KClF2 (C2/m)

This crystal was built from CsClF2 (C2/m) by replacing Cs by K.

How was it computed?
We optimised the atoms and lattice with plane-wave PBEsol in our DFT code, keeping the symmetry. We then ran the hybrid HSE06 (VASP) on the result. For comparison we relaxed it with the machine-learned potential PET-MAD-S 1.6+D3(BJ) and r2SCAN (our DFT code).

Computing times, on virtual CPUs of a shared AMD EPYC server
Method | k-points | One run
PBEsol (our DFT code) | 7×7×5 | 18 s on 1 CPU
r2SCAN (our DFT code) | 7×7×5 | 13 s on 1 CPU
r2SCAN0 (our DFT code) | 4×4×3 | 31 s on 1 CPU
HSE06 (VASP) | 4×4×3 | not given
RPA@r2SCAN (VASP) | n/a | not given
HSE06+BSE (VASP) | 7×7×5 | not given
PET-MAD-S 1.6+D3(BJ) | n/a | under 1 s on 1 CPU
One run is the wall time to compute the 4-atom cell from scratch, at fixed geometry with those k-points, plus any analysis of its bands, orbitals and charges, which differs between methods. The time of a method with +BSE in its name includes its semilocal bands and screening, but not the run whose gap it borrows. The RPA's time for a cell covers about twenty starts of its program, on the primitive cell and several k-meshes, which count as one run.

Where are the atoms?
The crystal is monoclinic (C2/m). Its primitive cell in POSCAR format:
KClF2
1.0
3.7066 -2.1526 0.6864
3.7066 2.1526 0.6864
0.3305 0 5.6186
F Cl K
2 1 1
Direct
0.3613 0.3613 0.8227
0.6387 0.6387 0.1773
0.5 0.5 0.5
0 0 0

K has 6 F at 2.67 to 2.69 Å.

What is known of its stability?
At 0 K, PBEsol finds almost no stiffness against one strain, though r2SCAN finds no imaginary vibration at the zone centre. The RPA's numerical error is about 5 meV per atom in a crystal with a clear gap and 15 in one without, or at times three times that, so it doesn't resolve smaller differences. In RPA@r2SCAN (VASP), at the PBEsol geometry and so with some strain energy, this crystal's formation energy from the elements is −1.747 eV/atom.

What does the calculation predict?
Property | PBEsol | HSE06 | PET-MAD-S 1.6+D3(BJ) | r2SCAN
Band gap (eV) | 3.33 | 5.32 | n/a | 3.99
Formation energy (eV/atom) | −1.735 | n/a | −1.866 | −1.817
Volume per atom (Å³) | 22.17 | n/a | 20.28 | 21.16
Mean static permittivity | 6.2 | n/a | n/a | 5.7
Bulk modulus (GPa) | n/a | n/a | 20 | 15
Harmonic-mean electron mass (m_e) | 1.407 | n/a | n/a | 1.604

In PBEsol the gap is indirect; the valence edge is mainly Cl p and F p; the conduction edge is mainly Cl p and F p. LDA in the program GPAW has no result, as its relaxation didn't settle in 14 steps. Local-orbital optB88-vdW in the program CP2K has no result, as its relaxation didn't settle in 14 steps. Excitons were added by the Bethe-Salpeter equation (HSE06+BSE, in VASP), on r2SCAN bands moved rigidly to the gap of HSE06. In tests, such excitons' binding energies lay 10 to 90% above those of published calculations. The ions are held still. In a polar crystal their screening weakens the real binding, at times severalfold if it is well under 1 eV. In HSE06+BSE, the lowest direct exciton's binding energy is 4.82 eV. The binding energy counts from the smallest direct gap, and that exciton is dark or weak. The cohesive energies that follow leave out zero-point motion and spin-orbit coupling. Auxiliary-field quantum Monte Carlo (AFQMC, in our DFT code with VASP) gives a cohesive energy of 2.73 ± 0.08 eV/atom at the PBEsol geometry, while PBEsol gives 3.04, r2SCAN gives 2.78, Hartree-Fock gives 1.40 and the RPA on Hartree-Fock's orbitals gives 2.44.